Orthorhombic Cs2SnGeBr4Cl2 from first principles

This crystal was derived from Cs2SnGeBr6 (P4/mmm; itself made from CsSnBr3 by substitution) by replacing 33.3% of the Br by Cl in an ordered pattern.

Method
PBEsol: plane-wave DFT (VASP), gave the structure
PET-OMat-S: machine-learned potential, relaxed for itself

Computing times, on virtual CPUs of a shared server
Method | k-points | One run
PBEsol (VASP) | 5×5×2 | 5.2 min on 1 CPU
HSE06 (VASP) | 3×3×1 | 5.3 min on 1 CPU
PET-OMat-S | n/a | under 1 s on 1 CPU
One run is the wall time to compute the 10-atom cell from scratch, at fixed geometry with those k-points, plus any analysis of its bands, orbitals and charges, which differs between methods.

A machine-learned potential finds that this structure, once disturbed, distorts and gains at least 28 meV per atom. The formation energy's elemental references include the Br2 molecule.

Structure
The crystal is orthorhombic (Pmmm). Its primitive cell in extended XYZ format, in Å:
10
Lattice="5.458 0 0 0 5.5494 0 0 0 11.2756" pbc="T T T"
Ge 2.729 2.775 5.638
Cl 0 2.775 0
Cl 2.729 0 5.638
Br 2.729 0 0
Br 2.729 2.775 8.361
Br 0 2.775 5.638
Br 2.729 2.775 2.914
Sn 2.729 2.775 0
Cs 0 0 8.328
Cs 0 0 2.947

Sn has 4 Br at 2.77 to 2.91 and 2 Cl at 2.73 Å; Ge has 4 Br at 2.72 to 2.73 and 2 Cl at 2.77 Å.

Properties
Property | PBEsol | PET-OMat-S
Formation energy (eV/atom) | −1.334 | −1.379
Volume per atom (Å³) | 34.15 | 36.72
Bulk modulus (GPa) | n/a | 21

It has no band gap in PBEsol. Local-orbital PBE+D3 in the program CP2K disagrees on the band gap, giving 0.38 eV.

Stability
At 0 K, PET-OMat-S finds it unstable, with imaginary vibration at the zone centre (down to 173i cm⁻¹).